Monoclinic ZrV3Si4 from first principles

ZrV3Si4 was modelled from ZrTi3Si4 (Pm; itself made from TiSi by substitution) by replacing Ti by V.

How was it computed?
The geometry is from PBE (VASP, 500 eV cutoff) under symmetry constraints. Values from the machine-learned potential PET-MAD-S 1.6 follow a separate relaxation.

Computing times, on virtual CPUs of a shared server
Method | k-points | One run
PBE (VASP) | 7×10×5 | 2.8 min on 4 CPUs
PET-MAD-S 1.6 | n/a | under 1 s on 1 CPU
One run is the wall time to compute the 8-atom cell from scratch, at fixed geometry with those k-points, plus any analysis of its bands, orbitals and charges, which differs between methods.

The density of states is a broadened average over interpolated bands, and can be 20% or more from the value at the Fermi level itself.

Where are the atoms?
data_ZrV3Si4
_symmetry_space_group_name_H-M 'Pm'
_symmetry_Int_Tables_number 6
_cell_length_a 4.946
_cell_length_b 3.69
_cell_length_c 6.325
_cell_angle_alpha 90
_cell_angle_beta 91.61
_cell_angle_gamma 90
loop_
_atom_site_label
_atom_site_fract_x
_atom_site_fract_y
_atom_site_fract_z
Si1 0.8615 0.5 0.4338
Si2 0.1438 0 0.5329
Si3 0.3416 0 0.0542
Si4 0.6476 0.5 0.979
V1 0.369 0.5 0.3239
V2 0.8678 0 0.177
V3 0.1327 0.5 0.8209
Zr1 0.6361 0 0.6784

What does the calculation predict?
Formation energy (eV/atom): PBE gives −0.476, PET-MAD-S 1.6 gives −0.513
Volume per atom (Å³): PBE gives 14.42, PET-MAD-S 1.6 gives 14.10
Bulk modulus (GPa): PET-MAD-S 1.6 gives 164
Density of states at E_F (states/eV per atom): PBE gives 0.79

It has no band gap in PBE, and the states at the Fermi level are mainly V d.

What is known of its stability?
At 0 K, PET-MAD-S 1.6 finds no imaginary vibration in a supercell of 64 atoms.